Relaxed structures: FeCo2Ge

In FeCo2Ge, one Co atom in 16 was replaced by Mn, Ni or Au. All runs used one cell of 32 atoms, in which the atoms and the lattice relaxed.

Mn substituting for Co in FeCo2Ge (Fm-3m), 1 in 16, spin-polarized, relaxed in PBE (VASP):
{"group": "F-43m", "cell": {"a": 11.471}, "sites": [["Co", "4b", 0, 0, 0.5], ["Co", "4c", 0.25, 0.25, 0.25], ["Co", "4d", 0.25, 0.25, 0.75], ["Co", "24f", 0, 0, 0.2514], ["Co", "24g", 0.0006, 0.25, 0.75], ["Fe", "16e", 0.1245, 0.1245, 0.1245], ["Fe", "16e", 0.1249, 0.1249, 0.6249], ["Ge", "16e", 0.1246, 0.1246, 0.8754], ["Ge", "16e", 0.1257, 0.1257, 0.3743], ["Mn", "4a", 0, 0, 0]]}

Ni substituting for Co in FeCo2Ge (Fm-3m), 1 in 16, spin-polarized, relaxed in PBE (VASP):
{"group": "F-43m", "cell": {"a": 11.472}, "sites": [["Co", "4b", 0, 0, 0.5], ["Co", "4c", 0.25, 0.25, 0.25], ["Co", "4d", 0.25, 0.25, 0.75], ["Co", "24f", 0, 0, 0.2516], ["Co", "24g", 0.0007, 0.25, 0.75], ["Fe", "16e", 0.1252, 0.1252, 0.6252], ["Fe", "16e", 0.1254, 0.1254, 0.1254], ["Ge", "16e", 0.1236, 0.1236, 0.8764], ["Ge", "16e", 0.1252, 0.1252, 0.3748], ["Ni", "4a", 0, 0, 0]]}

Au substituting for Co in FeCo2Ge (Fm-3m), 1 in 16, spin-polarized, relaxed in PBE (VASP):
{"group": "F-43m", "cell": {"a": 11.57}, "sites": [["Au", "4a", 0, 0, 0], ["Co", "4b", 0, 0, 0.5], ["Co", "4c", 0.25, 0.25, 0.25], ["Co", "4d", 0.25, 0.25, 0.75], ["Co", "24f", 0, 0, 0.2519], ["Co", "24g", 0.0007, 0.25, 0.75], ["Fe", "16e", 0.1239, 0.1239, 0.6239], ["Fe", "16e", 0.1299, 0.1299, 0.1299], ["Ge", "16e", 0.1246, 0.1246, 0.3754], ["Ge", "16e", 0.1299, 0.1299, 0.8701]]}
